Relaxed structures: WS2

In strained WS2, one W atom in 8 was replaced by V or Ga. All runs used one cell of 24 atoms, in which the atoms and the lattice normal to the strained plane relaxed.

WS2 (P63/mmc), under +4.5% of biaxial strain in the (0001) plane, relaxed in PBE+D3(BJ) (GPAW):
{"group": "P6_3/mmc", "cell": {"a": 3.296, "c": 11.957}, "sites": [["S", "4f", "1/3", "2/3", 0.6223], ["W", "2c", "1/3", "2/3", 0.25]]}

V substituting for W in WS2 (P63/mmc), under +4.5% of biaxial strain in the (0001) plane, 1 in 8, relaxed in PBE+D3(BJ) (GPAW):
{"group": "P-6m2", "cell": {"a": 6.591, "c": 11.845}, "sites": [["S", "2g", 0, 0, 0.3712], ["S", "2i", "2/3", "1/3", 0.1275], ["S", "6n", 0.0001, 0.5001, 0.3712], ["S", "6n", 0.1644, 0.3287, 0.1257], ["V", "1a", 0, 0, 0], ["W", "1f", "2/3", "1/3", 0.5], ["W", "3j", 0.001, 0.5005, 0], ["W", "3k", 0.1666, 0.3333, 0.5]]}

Ga substituting for W in WS2 (P63/mmc), under +4.5% of biaxial strain in the (0001) plane, 1 in 8, spin-polarized, relaxed in PBE+D3(BJ) (GPAW):
{"group": "P-6m2", "cell": {"a": 6.591, "c": 11.88}, "sites": [["Ga", "1a", 0, 0, 0], ["S", "2g", 0, 0, 0.3715], ["S", "2i", "2/3", "1/3", 0.1264], ["S", "6n", 0.1712, 0.3423, 0.1289], ["S", "6n", 0.5, 0.0001, 0.3716], ["W", "1f", "2/3", "1/3", 0.5], ["W", "3j", 0.0051, 0.5026, 0], ["W", "3k", 0.1667, 0.3334, 0.5]]}
